Crystal record: VWFe (P4/nmm)

VWFe was built from VCrFe (P4/nmm) by replacing Cr by W.

We optimised the atoms and lattice with plane-wave PBEsol in VASP, keeping the symmetry. For comparison we relaxed it with the machine-learned potential MACE-MPA-0.

Computing times, on virtual CPUs of a shared Intel Xeon server
Method | k-points | One run
PBEsol (VASP) | 13×13×5 | not given
TM (VASP) | 13×13×5 | not given
LAK (VASP) | 13×13×5 | not given
MACE-MPA-0 | n/a | under 1 s on 1 CPU
PBEsol+DMFT (w2dynamics) | 18×18×6 | 10 min on 8 CPUs
One run is the wall time to compute the 6-atom cell from scratch, at fixed geometry with those k-points, plus any analysis of its bands, orbitals and charges, which differs between methods. DMFT's k-points and times are for primitive cells, which can have fewer atoms, and one run covers its bands and all the iterations of its loop.

The anisotropy is the energy with the spins across an axis, as a mean over such directions, less that with them along it. Here that axis is the crystal's main axis of symmetry. It is the spin-orbit part alone, with no dipolar or shape energy, for a perfectly ordered crystal at 0 K, from the magnetic force theorem on a finer k-mesh than the one listed (in the first method, 21×21×8). In tests on 17 metals, PBEsol gave the measured sign for 16, but came within a factor of two for only 10. Bulk VWFe was computed with parallel spins. At its relaxed geometry under PBEsol, the lower of two antiparallel starts ends within 15 meV per magnetic atom, so the true order is left open.

The crystal is tetragonal (P4/nmm). Its primitive cell in fractional coordinates:
a, b, c = 3.01, 3.01, 8.741 Å; α, β, γ = 90°, 90°, 90°
V 0.5 0 0.2283
V 0 0.5 0.7717
W 0.5 0 0.5926
W 0 0.5 0.4074
Fe 0.5 0 0.9224
Fe 0 0.5 0.0776

Property | PBEsol | MACE-MPA-0
Formation energy (eV/atom) | −0.062 | −0.056
Spin moment per atom (μB) | 0.54 | n/a
Volume per atom (Å³) | 13.20 | 13.79
Magnetocrystalline anisotropy (positive for an easy axis), in meV/atom | −0.138 | n/a

It has no band gap in PBEsol, and the states at the Fermi level are mainly Fe d and V d. LDA in the program GPAW has no result, as it didn't converge within the allowed steps. Dynamical mean-field theory (PBEsol+DMFT in w2dynamics; U = 6.6 eV and J = 0.82 eV on Fe d; U = 4.9 eV and J = 0.64 eV on V d) describes the paramagnet at 600 K. Such results depend on U and J. The paramagnet is a metal whose quasiparticles are damped, so its mass enhancement is rough. It has a mass enhancement of 2.8 and unscreened d moments of up to 1.2 μB.

At 0 K, MACE-MPA-0 finds no imaginary vibration in a supercell of 24 atoms.